Relaxed structures: Hf2MnRh

In Hf2MnRh, every Mn atom was replaced by Co, Ni or Re. Each began in the structure of Hf2MnRh, and the atoms and the lattice relaxed within its symmetry.

Hf2MnRh (P4/mmm), relaxed in LDA (GPAW):
{"group": "P4/mmm", "cell": {"a": 3.138, "c": 6.298}, "sites": [["Hf", "2g", 0, 0, 0.2378], ["Mn", "1c", 0.5, 0.5, 0], ["Rh", "1d", 0.5, 0.5, 0.5]]}

Hf2MnRh (P4/mmm), relaxed in rSCAN (GPAW):
{"group": "P4/mmm", "cell": {"a": 3.194, "c": 6.395}, "sites": [["Hf", "2g", 0, 0, 0.2379], ["Mn", "1c", 0.5, 0.5, 0], ["Rh", "1d", 0.5, 0.5, 0.5]]}

Hf2MnRh (P4/mmm), relaxed in r2SCAN-L (VASP):
{"group": "P4/mmm", "cell": {"a": 3.197, "c": 6.408}, "sites": [["Hf", "2g", 0, 0, 0.2377], ["Mn", "1c", 0.5, 0.5, 0], ["Rh", "1d", 0.5, 0.5, 0.5]]}

Hf2CoRh (P4/mmm), relaxed in PBEsol (VASP):
{"group": "P4/mmm", "cell": {"a": 3.13, "c": 6.478}, "sites": [["Co", "1c", 0.5, 0.5, 0], ["Hf", "2g", 0, 0, 0.2381], ["Rh", "1d", 0.5, 0.5, 0.5]]}

Hf2CoRh (P4/mmm), relaxed in LDA (GPAW):
{"group": "P4/mmm", "cell": {"a": 3.107, "c": 6.44}, "sites": [["Co", "1c", 0.5, 0.5, 0], ["Hf", "2g", 0, 0, 0.2375], ["Rh", "1d", 0.5, 0.5, 0.5]]}

Hf2CoRh (P4/mmm), relaxed in r2SCAN-L (VASP):
{"group": "P4/mmm", "cell": {"a": 3.163, "c": 6.546}, "sites": [["Co", "1c", 0.5, 0.5, 0], ["Hf", "2g", 0, 0, 0.238], ["Rh", "1d", 0.5, 0.5, 0.5]]}

Hf2NiRh (P4/mmm), relaxed in PBEsol (VASP):
{"group": "P4/mmm", "cell": {"a": 3.171, "c": 6.404}, "sites": [["Hf", "2g", 0, 0, 0.2418], ["Ni", "1c", 0.5, 0.5, 0], ["Rh", "1d", 0.5, 0.5, 0.5]]}

Hf2NiRh (P4/mmm), relaxed in LDA (GPAW):
{"group": "P4/mmm", "cell": {"a": 3.145, "c": 6.365}, "sites": [["Hf", "2g", 0, 0, 0.241], ["Ni", "1c", 0.5, 0.5, 0], ["Rh", "1d", 0.5, 0.5, 0.5]]}

Hf2NiRh (P4/mmm), relaxed in r2SCAN-L (VASP):
{"group": "P4/mmm", "cell": {"a": 3.207, "c": 6.461}, "sites": [["Hf", "2g", 0, 0, 0.2412], ["Ni", "1c", 0.5, 0.5, 0], ["Rh", "1d", 0.5, 0.5, 0.5]]}

Hf2ReRh (P4/mmm), relaxed in PBEsol (VASP):
{"group": "P4/mmm", "cell": {"a": 3.242, "c": 6.412}, "sites": [["Hf", "2g", 0, 0, 0.2459], ["Re", "1c", 0.5, 0.5, 0], ["Rh", "1d", 0.5, 0.5, 0.5]]}

Hf2ReRh (P4/mmm), relaxed in LDA (GPAW):
{"group": "P4/mmm", "cell": {"a": 3.222, "c": 6.368}, "sites": [["Hf", "2g", 0, 0, 0.246], ["Re", "1c", 0.5, 0.5, 0], ["Rh", "1d", 0.5, 0.5, 0.5]]}

Hf2ReRh (P4/mmm), relaxed in rSCAN (GPAW):
{"group": "P4/mmm", "cell": {"a": 3.269, "c": 6.476}, "sites": [["Hf", "2g", 0, 0, 0.245], ["Re", "1c", 0.5, 0.5, 0], ["Rh", "1d", 0.5, 0.5, 0.5]]}

Hf2ReRh (P4/mmm), relaxed in r2SCAN-L (VASP):
{"group": "P4/mmm", "cell": {"a": 3.274, "c": 6.486}, "sites": [["Hf", "2g", 0, 0, 0.2449], ["Re", "1c", 0.5, 0.5, 0], ["Rh", "1d", 0.5, 0.5, 0.5]]}

Hf2ReRh (P4/mmm), held on the lattice of Hf2MnRh, relaxed in r2SCAN (VASP):
{"group": "P4/mmm", "cell": {"a": 3.186, "c": 6.381}, "sites": [["Hf", "2g", 0, 0, 0.2463], ["Re", "1c", 0.5, 0.5, 0], ["Rh", "1d", 0.5, 0.5, 0.5]]}

Hf2ReRh (P4/mmm), held on the lattice of Hf2MnRh, relaxed in PBEsol (VASP):
{"group": "P4/mmm", "cell": {"a": 3.161, "c": 6.336}, "sites": [["Hf", "2g", 0, 0, 0.247], ["Re", "1c", 0.5, 0.5, 0], ["Rh", "1d", 0.5, 0.5, 0.5]]}

Hf2ReRh (P4/mmm), held on the lattice of Hf2MnRh, relaxed in LDA (GPAW):
{"group": "P4/mmm", "cell": {"a": 3.138, "c": 6.298}, "sites": [["Hf", "2g", 0, 0, 0.2468], ["Re", "1c", 0.5, 0.5, 0], ["Rh", "1d", 0.5, 0.5, 0.5]]}

Hf2ReRh (P4/mmm), held on the lattice of Hf2MnRh, relaxed in r2SCAN-L (VASP):
{"group": "P4/mmm", "cell": {"a": 3.197, "c": 6.408}, "sites": [["Hf", "2g", 0, 0, 0.246], ["Re", "1c", 0.5, 0.5, 0], ["Rh", "1d", 0.5, 0.5, 0.5]]}
